Computed properties of Mg2Hg4Se4TeS (Cm)

Mg2Hg4Se4TeS was built from MgZn2Se2Te (Imm2; itself made from ZnSe by substitution) by replacing 50% of the Te by S in an ordered pattern, then replacing Zn by Hg.

VASP relaxed the cell in PBEsol, with PBE PAW potentials (Mg, S, Se, Te, Hg), a 500 eV cutoff, Gaussian smearing of 0.02 eV. That geometry also served for the hybrid HSE06 (VASP). A copy was also relaxed with the machine-learned potential PET-OMat-S.

Computing times, on virtual CPUs of a shared Intel Xeon server
Method | k-points | One run
PBEsol (VASP) | 4×4×4 | not given
r2SCAN (GPAW) | 4×4×4 | 3.9 min on 8 CPUs
HSE06 (VASP) | 2×2×2 | not given
M06-SX (VASP) | 2×2×2 | not given
PET-OMat-S | n/a | under 1 s on 1 CPU
One run is the wall time to compute the 12-atom cell from scratch, at fixed geometry with those k-points, plus any analysis of its bands, orbitals and charges, which differs between methods. Semilocal runs correct the energies, forces and stresses of HSE06 (VASP) and M06-SX (VASP) for a coarse k-mesh, and a single run's time leaves them out.

Spin-orbit coupling is left out of the properties listed below, though the crystal holds Hg and Te. The formation energy's elemental references include the S8 molecule. The HSE06 k-mesh is coarse, which can put its gap about 0.1 eV off.

Property | Method and value
Band gap (eV) | PBEsol gives 0.00, HSE06 gives 0.91
Formation energy (eV/atom) | PBEsol gives −0.495, PET-OMat-S gives −0.502
Volume per atom (Å³) | PBEsol gives 28.32, PET-OMat-S gives 29.80
Bulk modulus (GPa) | PET-OMat-S gives 41
Harmonic-mean electron mass (m_e) | HSE06 gives 0.093
Harmonic-mean hole mass (m_e) | HSE06 gives 0.24

It has no band gap in PBEsol.

At 0 K, PET-OMat-S finds no imaginary vibration at the zone centre.

The crystal is monoclinic (Cm). Its primitive cell in fractional coordinates:
a, b, c = 7.449, 7.446, 7.457 Å; α, β, γ = 119.95°, 80.88°, 108.51°
Mg 0.9725 0.9771 0
Mg 0.5275 0.5252 0
Hg 0.5008 0.8277 0.6578
Hg 0.0007 0.338 0.6791
Hg 0.0007 0.6589 0.3209
Hg 0.5008 0.1699 0.3422
Se 0.3777 0.4632 0.68
Se 0.8778 0.9534 0.6666
Se 0.3777 0.7833 0.32
Se 0.8778 0.2868 0.3334
S 0.8731 0.6298 0
Te 0.3629 0.1366 0